Computed properties of Fe3Pt2Pd (P2/m)

The starting structure is that of FePt (P4/mmm), with 1/3 of the Pt replaced by Pd in one ordered arrangement.

Method
VASP relaxed the cell in PBEsol, with PBE PAW potentials (Fe, Pd, Pt), a 450 eV cutoff, Gaussian smearing of 0.1 eV. That geometry also served for r2SCAN (VASP) and mTASK (VASP). A copy was also relaxed with the machine-learned potential PET-OMat-S.

Computing times, on virtual CPUs of a shared Intel Xeon server
Method | k-points | One run
PBEsol (VASP) | 8×13×6 | not given
r2SCAN (VASP) | 8×13×6 | not given
mTASK (VASP) | 8×13×6 | not given
PET-OMat-S | n/a | under 1 s on 1 CPU
PBEsol+DMFT (w2dynamics) | 14×8×6 | 8 min on 16 CPUs
One run is the wall time to compute the 6-atom cell from scratch, at fixed geometry with those k-points, plus any analysis of its bands, orbitals and charges, which differs between methods. DMFT's k-points and times are for primitive cells, which can have fewer atoms, and one run covers its bands and all the iterations of its loop.

mTASK is a more strongly nonlocal form of the meta-GGA TASK, made for the gaps of low-dimensional materials. The density of states is a broadened average over interpolated bands, and can be 20% or more from the value at the Fermi level itself. Bulk Fe3Pt2Pd was computed with parallel spins. At its relaxed geometry under PBEsol, the lower of two antiparallel starts ends about 35 meV per magnetic atom higher, and no other order was tried.

Structure
Monoclinic, P2/m (No. 10), with a = 4.577 Å, b = 2.678 Å, c = 6.522 Å, β = 91.2°
Fe 1a (0, 0, 0), 2m (0.663, 0, 0.336)
Pd 1e (1/2, 1/2, 0)
Pt 2n (0.164, 1/2, 0.330)

Properties
Property | Method and value
Formation energy (eV/atom) | PBEsol gives −0.154, PET-OMat-S gives −0.178
Spin moment per atom (μB) | PBEsol gives 1.61, r2SCAN gives 1.74, mTASK gives 1.82
Volume per atom (Å³) | PBEsol gives 13.32, PET-OMat-S gives 12.96
Bulk modulus (GPa) | PET-OMat-S gives 192
Density of states at E_F (states/eV per atom) | PBEsol gives 0.64, r2SCAN gives 0.57, mTASK gives 0.53

It has no band gap in PBEsol, and the states at the Fermi level are mainly Fe d. Dynamical mean-field theory (PBEsol+DMFT in w2dynamics; U = 6.6 eV and J = 0.82 eV on Fe d; U = 5.1 eV and J = 0.7 eV on Pd d) describes the paramagnet at 600 K. Such results depend on U and J. The paramagnet is a bad metal, in which d electrons of Fe scatter too strongly to form quasiparticles, so it has no mass enhancement. It has unscreened d moments of up to 2.6 μB.

Stability
At 0 K, PET-OMat-S finds no imaginary vibration in a supercell of 48 atoms.